Relaxed structures: FeNiB2

Biaxial strain was applied to FeNiB2 in the (001) plane. Positive strain is tensile. Indices refer to the conventional cell of the ordered crystal (Pmn21). The atoms and the rest of the lattice relaxed, so that the only stress is the imposed one.

FeNiB2 (Pmn21), relaxed in LDA (VASP):
{"group": "Pmn2_1", "cell": {"a": 3.053, "b": 5.053, "c": 3.903}, "sites": [["B", "2a", 0, 0.2263, 0.6262], ["B", "2a", 0, 0.7043, 0.8782], ["Fe", "2a", 0, 0.5712, 0.3705], ["Ni", "2a", 0, 0.075, 0.1251]]}

FeNiB2 (Pmn21), -2% biaxial strain in the (001) plane, relaxed in LDA (VASP):
{"group": "Pmn2_1", "cell": {"a": 2.992, "b": 4.951, "c": 3.973}, "sites": [["B", "2a", 0, 0.2244, 0.6253], ["B", "2a", 0, 0.7046, 0.8787], ["Fe", "2a", 0, 0.5732, 0.3687], ["Ni", "2a", 0, 0.0765, 0.1273]]}

FeNiB2 (Pmn21), -1% biaxial strain in the (001) plane, relaxed in LDA (VASP):
{"group": "Pmn2_1", "cell": {"a": 3.022, "b": 5.002, "c": 3.936}, "sites": [["B", "2a", 0, 0.2253, 0.6258], ["B", "2a", 0, 0.7044, 0.8784], ["Fe", "2a", 0, 0.5722, 0.3697], ["Ni", "2a", 0, 0.0757, 0.1261]]}

FeNiB2 (Pmn21), +1% biaxial strain in the (001) plane, relaxed in LDA (VASP):
{"group": "Pmn2_1", "cell": {"a": 3.084, "b": 5.103, "c": 3.872}, "sites": [["B", "2a", 0, 0.2274, 0.6265], ["B", "2a", 0, 0.7043, 0.8781], ["Fe", "2a", 0, 0.5703, 0.3714], ["Ni", "2a", 0, 0.0743, 0.124]]}

FeNiB2 (Pmn21), +2% biaxial strain in the (001) plane, relaxed in LDA (VASP):
{"group": "Pmn2_1", "cell": {"a": 3.114, "b": 5.154, "c": 3.842}, "sites": [["B", "2a", 0, 0.2286, 0.6266], ["B", "2a", 0, 0.7043, 0.8781], ["Fe", "2a", 0, 0.5694, 0.3723], ["Ni", "2a", 0, 0.0736, 0.123]]}

FeNiB2 (Pmn21), +2% biaxial strain in the (001) plane, other dimensions held, relaxed in LDA (VASP):
{"group": "Pmn2_1", "cell": {"a": 3.114, "b": 5.154, "c": 3.903}, "sites": [["B", "2a", 0, 0.2284, 0.6259], ["B", "2a", 0, 0.7038, 0.8792], ["Fe", "2a", 0, 0.5696, 0.3714], ["Ni", "2a", 0, 0.0743, 0.1235]]}
